Crystal record: Ca3MnReO7 (I4mm)

The starting structure is that of Ca3Mn2O7 (I4/mmm), with half of the Mn replaced by Re in one ordered arrangement.

Method
PBEsol: plane-wave DFT (VASP), gave the structure

Computing times, on virtual CPUs of a shared server
Method | k-points | One run
PBEsol (VASP) | 8×8×8 | 2.6 min on 16 CPUs
TPSS (VASP) | 8×8×8 | 12 min on 12 CPUs
One run is the wall time to compute the 12-atom cell from scratch, at fixed geometry with those k-points, plus any analysis of its bands, orbitals and charges, which differs between methods.

A machine-learned potential finds that this structure, once disturbed, distorts and gains at least 29 meV per atom. The density of states is a broadened average over interpolated bands, and can be 20% or more from the value at the Fermi level itself. PBEsol often misses the gap of magnetic compounds like this one. The formation energy's elemental references include antiferromagnetic fcc Mn. The spins were started parallel, and another order may lie lower.

Structure
data_Ca3MnReO7
_symmetry_space_group_name_H-M 'I4mm'
_symmetry_Int_Tables_number 107
_cell_length_a 3.804
_cell_length_b 3.804
_cell_length_c 19.632
_cell_angle_alpha 90
_cell_angle_beta 90
_cell_angle_gamma 90
loop_
_atom_site_label
_atom_site_fract_x
_atom_site_fract_y
_atom_site_fract_z
O1 0 0 0.0027
O2 0 0 0.1966
O3 0 0 0.7967
O4 0 0.5 0.0982
O5 0 0.5 0.3994
Ca1 0 0 0.5184
Ca2 0 0 0.307
Ca3 0 0 0.6817
Mn1 0 0 0.1011
Re1 0 0 0.9008

Properties
Property | PBEsol
Formation energy (eV/atom) | −2.389
Spin moment per atom (μB) | 0.25
Volume per atom (Å³) | 11.84
Density of states within 0.4 eV of E_F (states/eV per atom) | 0.25

It has no band gap in PBEsol, and the states at the Fermi level are mainly Re d, Mn d and O p. With 11×11×11 k-points in place of 8×8×8, PBEsol gives a spin moment per atom of 0.28 μB.